Computed properties of CsK3Ag2Sb2 (Pm)

CsK3Ag2Sb2 was modelled from K2AgSb (C2221) by replacing 25% of the K by Cs in an ordered pattern.

The geometry is from HSE06 (our DFT code, 420 eV cutoff) under symmetry constraints. Values from r2SCAN (our DFT code) and the machine-learned potential PET-OMat-S+D3(BJ) follow a separate relaxation.

Computing times, on virtual CPUs of a shared AMD EPYC server
Method | k-points | One run
HSE06 (our DFT code) | 4×4×4 | 2.7 min on 2 CPUs
r2SCAN (our DFT code) | 4×4×4 | 2 min on 1 CPU
Hartree-Fock (our DFT code) | 3×3×3 | 2.9 min on 2 CPUs
PET-OMat-S+D3(BJ) | n/a | under 1 s on 1 CPU
One run is the wall time to compute the 8-atom cell from scratch, at fixed geometry with those k-points, plus any analysis of its bands, orbitals and charges, which differs between methods. Semilocal runs correct the energies, forces and stresses of Hartree-Fock (our DFT code) for a coarse k-mesh, and a single run's time leaves them out.

Spin-orbit coupling is left out of the properties listed below, though the crystal holds Sb.

data_CsK3Ag2Sb2
_symmetry_space_group_name_H-M 'Pm'
_symmetry_Int_Tables_number 6
_cell_length_a 6.639
_cell_length_b 6.442
_cell_length_c 7.176
_cell_angle_alpha 90
_cell_angle_beta 104.46
_cell_angle_gamma 90
loop_
_atom_site_label
_atom_site_fract_x
_atom_site_fract_y
_atom_site_fract_z
Cs1 0.9564 0.5 0.321
K1 0.0364 0 0.6745
K2 0.3095 0.5 0.9907
K3 0.6884 0 0.0046
Ag1 0.5039 0.2481 0.502
Sb1 0.7423 0.5 0.771
Sb2 0.2592 0 0.2342

Band gap (eV): HSE06 gives 1.56, r2SCAN gives 1.31
Formation energy (eV/atom): HSE06 gives −0.454, r2SCAN gives −0.493, PET-OMat-S+D3(BJ) gives −0.359
Volume per atom (Å³): HSE06 gives 37.15, r2SCAN gives 36.47, PET-OMat-S+D3(BJ) gives 35.16
Bulk modulus (GPa): PET-OMat-S+D3(BJ) gives 18

In HSE06 the gap is indirect. Hartree-Fock typically makes a semiconductor's gap 5.9 eV too wide. Hartree-Fock in our DFT code disagrees on the band gap, giving 5.73 eV. LDA in the program GPAW disagrees on the band gap, giving 0.91 eV.

At 0 K, HSE06 finds no imaginary vibration at the zone centre. Its HSE06 energy of mixing from K2AgSb and Cs2AgSb in the Cmcm structure is +13 meV/atom.